Relaxed structures: Hf3SnO8

In Hf3SnO8, one O atom in 16 (site 1 of 4) was replaced by P or S. All runs used one cell of 24 atoms, in which the atoms and the lattice relaxed.

Hf3SnO8 (P2), relaxed in HSE06:
{"group": "P2", "cell": {"a": 4.879, "b": 5.729, "c": 5.221, "beta": 90.53}, "sites": [["Hf", "1a", 0, 0.0017, 0], ["Hf", "1b", 0, 0.6466, 0.5], ["Hf", "1c", 0.5, 0.501, 0], ["O", "2e", 0.2201, 0.7138, 0.8308], ["O", "2e", 0.2306, 0.9282, 0.3299], ["O", "2e", 0.2737, 0.4262, 0.3259], ["O", "2e", 0.2762, 0.2126, 0.8247], ["Sn", "1d", 0.5, 0.1511, 0.5]]}

Hf3SnO8 (P2), relaxed in PBEsol:
{"group": "P2", "cell": {"a": 4.891, "b": 5.706, "c": 5.198, "beta": 90.52}, "sites": [["Hf", "1a", 0, 0.0049, 0], ["Hf", "1b", 0, 0.643, 0.5], ["Hf", "1c", 0.5, 0.506, 0], ["O", "2e", 0.2206, 0.7163, 0.8288], ["O", "2e", 0.2308, 0.9239, 0.3276], ["O", "2e", 0.2722, 0.4242, 0.3227], ["O", "2e", 0.2745, 0.2156, 0.825], ["Sn", "1d", 0.5, 0.1482, 0.5]]}

P substituting for O (site 1 of 4) in Hf3SnO8 (P2), 1 in 16, spin-polarized, relaxed in HSE06:
24
Lattice="-4.8763 0.1472 -5.4956 4.694 -0.1395 -5.2633 -4.6179 -5.9084 -0.1102" pbc="T T T"
O -1.046 -1.77 -9.936
O -3.486 -3.266 -9.027
O 0.8 -0.304 -8.805
Sn -2.362 -5.027 -8.15
Hf -0.012 -2.111 -8.128
O -1.261 -3.513 -7.247
O -1.465 -0.744 -7.032
P -3.051 -1.246 -6.537
O -3.451 -4.747 -6.386
O 1.011 -1.746 -6.354
Hf -2.233 -3.331 -5.389
Hf 2.288 -3.009 -5.35
Hf -0.17 -0.11 -5.379
Hf 0.004 -6.025 -5.319
O -6.105 -4.695 -4.674
O -1.027 -1.889 -4.512
O -1.24 -4.774 -4.361
O 0.944 -0.412 -3.773
O -3.465 -3.338 -3.709
Hf -0.007 -2.099 -2.784
Sn -2.556 -4.949 -2.658
O -1.09 -0.346 -1.767
O -1.245 -3.314 -1.74
O -3.572 -4.377 -0.839

P substituting for O (site 1 of 4) in Hf3SnO8 (P2), 1 in 16, spin-polarized, relaxed in PBEsol:
24
Lattice="-4.8703 0.1312 -5.4774 4.6941 -0.1348 -5.2514 -4.6271 -5.8908 -0.1133" pbc="T T T"
O -1.053 -1.77 -9.902
O -3.485 -3.268 -8.994
O 0.802 -0.318 -8.802
Sn -2.37 -5.011 -8.143
Hf -0.008 -2.114 -8.114
O -1.256 -3.499 -7.217
O -1.456 -0.73 -7.033
P -3.057 -1.256 -6.524
O -3.46 -4.729 -6.369
O 1.017 -1.723 -6.355
Hf -2.236 -3.333 -5.364
Hf -0.162 -0.108 -5.367
Hf -0.012 -6.005 -5.317
Hf 2.277 -2.971 -5.336
O -6.099 -4.673 -4.683
O -1.033 -1.881 -4.507
O -1.235 -4.762 -4.333
O 0.967 -0.445 -3.778
O -3.479 -3.341 -3.71
Hf -0.024 -2.1 -2.775
Sn -2.559 -4.965 -2.622
O -1.081 -0.367 -1.768
O -1.249 -3.319 -1.72
O -3.591 -4.348 -0.808

P substituting for O (site 1 of 4) in Hf3SnO8 (P2), 1 in 16, spin-polarized, relaxed in r2SCAN:
24
Lattice="-4.8885 0.1324 -5.4858 4.707 -0.1458 -5.2556 -4.6344 -5.8876 -0.121" pbc="T T T"
O -1.056 -1.785 -9.912
O -3.499 -3.281 -9.017
O 0.808 -0.324 -8.805
Sn -2.372 -5.024 -8.149
Hf -0.006 -2.125 -8.114
O -1.26 -3.518 -7.233
O -1.445 -0.745 -7.036
P -3.065 -1.243 -6.544
O -3.467 -4.727 -6.387
O 1.024 -1.736 -6.351
Hf -2.242 -3.319 -5.381
Hf -0.167 -0.104 -5.377
Hf -0.005 -6.007 -5.321
Hf 2.294 -2.995 -5.347
O -6.123 -4.676 -4.686
O -1.03 -1.889 -4.506
O -1.254 -4.773 -4.348
O 0.952 -0.422 -3.778
O -3.478 -3.344 -3.706
Hf -0.011 -2.107 -2.779
Sn -2.569 -4.96 -2.646
O -1.095 -0.363 -1.764
O -1.253 -3.332 -1.743
O -3.601 -4.344 -0.841

S substituting for O (site 1 of 4) in Hf3SnO8 (P2), 1 in 16, relaxed in HSE06:
24
Lattice="-4.9492 0.0983 -5.3221 4.9322 -0.0752 -5.2418 -4.8392 -5.7401 -0.0268" pbc="T T T"
O -1.066 -1.634 -9.665
O -3.575 -3.238 -8.864
O 1.104 -0.359 -8.812
Sn -2.374 -4.872 -7.966
Hf 0.069 -2.018 -7.93
O -1.03 -0.294 -7.095
O -1.24 -3.365 -7.012
S -3.486 -1.413 -6.341
O -3.44 -4.588 -6.208
O 1.092 -1.672 -6.174
Hf -4.898 -5.72 -5.335
Hf 2.452 -2.89 -5.252
Hf -0.005 -5.766 -5.21
Hf -2.318 -3.145 -5.193
O -6.274 -4.47 -4.463
O -1.063 -1.684 -4.472
O -1.28 -4.588 -4.181
O 1.075 -0.368 -3.606
O -3.527 -3.273 -3.529
Hf -0.105 -2.095 -2.759
Sn -2.48 -4.985 -2.508
O -1.159 -0.395 -1.751
O -1.36 -3.304 -1.714
O -3.591 -4.423 -0.885

S substituting for O (site 1 of 4) in Hf3SnO8 (P2), 1 in 16, relaxed in PBEsol:
24
Lattice="-4.9599 0.0937 -5.3035 4.9427 -0.0799 -5.2234 -4.8489 -5.7092 -0.0318" pbc="T T T"
O -1.067 -1.626 -9.625
O -3.582 -3.232 -8.84
O 1.107 -0.383 -8.802
Sn -2.379 -4.865 -7.946
Hf 0.069 -2.024 -7.901
O -1.016 -0.318 -7.072
O -1.233 -3.361 -6.972
S -3.491 -1.398 -6.338
O -3.452 -4.555 -6.189
O 1.101 -1.651 -6.165
Hf -4.912 -5.674 -5.322
Hf -0.01 -5.726 -5.2
Hf -2.325 -3.122 -5.172
Hf 2.455 -2.848 -5.238
O -6.283 -4.434 -4.462
O -1.072 -1.664 -4.46
O -1.267 -4.549 -4.152
O 1.076 -0.398 -3.614
O -3.545 -3.273 -3.525
Hf -0.109 -2.111 -2.759
Sn -2.496 -4.987 -2.489
O -1.359 -3.299 -1.69
O -1.159 -0.419 -1.738
O -3.614 -4.376 -0.872

S substituting for O (site 1 of 4) in Hf3SnO8 (P2), 1 in 16, relaxed in r2SCAN:
24
Lattice="-4.9537 0.0973 -5.3217 4.9359 -0.0763 -5.2406 -4.8431 -5.7362 -0.0283" pbc="T T T"
O -1.076 -1.629 -9.656
O -3.579 -3.242 -8.865
O 1.105 -0.366 -8.817
Sn -2.376 -4.873 -7.968
Hf 0.069 -2.021 -7.93
O -1.027 -0.299 -7.093
O -1.235 -3.367 -7.007
S -3.499 -1.421 -6.339
O -3.443 -4.584 -6.207
O 1.097 -1.668 -6.179
Hf -4.903 -5.708 -5.336
Hf 2.453 -2.876 -5.252
Hf -0.007 -5.757 -5.213
Hf -2.318 -3.139 -5.193
O -6.274 -4.462 -4.468
O -1.068 -1.679 -4.472
O -1.273 -4.578 -4.175
O 1.078 -0.378 -3.614
O -3.533 -3.277 -3.53
Hf -0.107 -2.103 -2.764
Sn -2.485 -4.988 -2.506
O -1.359 -3.305 -1.708
O -1.162 -0.403 -1.749
O -3.601 -4.413 -0.881
